Relaxed structures: MnFe11Pt4Pd2Ni2

In MnFe11Pt4Pd2Ni2, every Pt atom was replaced by Co or Ag. Each began in the structure of MnFe11Pt4Pd2Ni2, and the atoms and the lattice relaxed within its symmetry.

MnFe11Co4Pd2Ni2 (I4mm), spin-polarized, relaxed in r2SCAN:
{"group": "I4mm", "cell": {"a": 3.963, "c": 30.754}, "sites": [["Co", "4b", 0, 0.5, 0.0984], ["Co", "4b", 0, 0.5, 0.4041], ["Fe", "2a", 0, 0, 0.0512], ["Fe", "2a", 0, 0, 0.1442], ["Fe", "2a", 0, 0, 0.2433], ["Fe", "2a", 0, 0, 0.3594], ["Fe", "2a", 0, 0, 0.5508], ["Fe", "2a", 0, 0, 0.6441], ["Fe", "2a", 0, 0, 0.7434], ["Fe", "2a", 0, 0, 0.8595], ["Fe", "2a", 0, 0, 0.954], ["Fe", "4b", 0, 0.5, 0.0031], ["Mn", "2a", 0, 0, 0.4524], ["Ni", "4b", 0, 0.5, 0.1904], ["Pd", "4b", 0, 0.5, 0.3027]]}

MnFe11Ag4Pd2Ni2 (I4mm), spin-polarized, relaxed in r2SCAN:
{"group": "I4mm", "cell": {"a": 3.775, "c": 38.044}, "sites": [["Ag", "4b", 0, 0.5, 0.1025], ["Ag", "4b", 0, 0.5, 0.3991], ["Fe", "2a", 0, 0, 0.0465], ["Fe", "2a", 0, 0, 0.1575], ["Fe", "2a", 0, 0, 0.2447], ["Fe", "2a", 0, 0, 0.3441], ["Fe", "2a", 0, 0, 0.5485], ["Fe", "2a", 0, 0, 0.6579], ["Fe", "2a", 0, 0, 0.7446], ["Fe", "2a", 0, 0, 0.8444], ["Fe", "2a", 0, 0, 0.9593], ["Fe", "4b", 0, 0.5, 0.0022], ["Mn", "2a", 0, 0, 0.4535], ["Ni", "4b", 0, 0.5, 0.201], ["Pd", "4b", 0, 0.5, 0.2946]]}

MnFe11Co4Pd2Ni2 (I4mm), held on the lattice of MnFe11Pt4Pd2Ni2, spin-polarized, relaxed in PBEsol:
{"group": "I4mm", "cell": {"a": 3.777, "c": 34.765}, "sites": [["Co", "4b", 0, 0.5, 0.096], ["Co", "4b", 0, 0.5, 0.4059], ["Fe", "2a", 0, 0, 0.0513], ["Fe", "2a", 0, 0, 0.1444], ["Fe", "2a", 0, 0, 0.2444], ["Fe", "2a", 0, 0, 0.3589], ["Fe", "2a", 0, 0, 0.5508], ["Fe", "2a", 0, 0, 0.6444], ["Fe", "2a", 0, 0, 0.7443], ["Fe", "2a", 0, 0, 0.8584], ["Fe", "2a", 0, 0, 0.9526], ["Fe", "4b", 0, 0.5, 0.002], ["Mn", "2a", 0, 0, 0.4515], ["Ni", "4b", 0, 0.5, 0.1943], ["Pd", "4b", 0, 0.5, 0.3013]]}

MnFe11Co4Pd2Ni2 (I4mm), held on the lattice of MnFe11Pt4Pd2Ni2, spin-polarized, relaxed in r2SCAN:
{"group": "I4mm", "cell": {"a": 3.838, "c": 35.62}, "sites": [["Co", "4b", 0, 0.5, 0.0999], ["Co", "4b", 0, 0.5, 0.4015], ["Fe", "2a", 0, 0, 0.055], ["Fe", "2a", 0, 0, 0.1453], ["Fe", "2a", 0, 0, 0.2438], ["Fe", "2a", 0, 0, 0.358], ["Fe", "2a", 0, 0, 0.5549], ["Fe", "2a", 0, 0, 0.6454], ["Fe", "2a", 0, 0, 0.7439], ["Fe", "2a", 0, 0, 0.857], ["Fe", "2a", 0, 0, 0.9503], ["Fe", "4b", 0, 0.5, 0.0032], ["Mn", "2a", 0, 0, 0.4491], ["Ni", "4b", 0, 0.5, 0.1929], ["Pd", "4b", 0, 0.5, 0.3011]]}
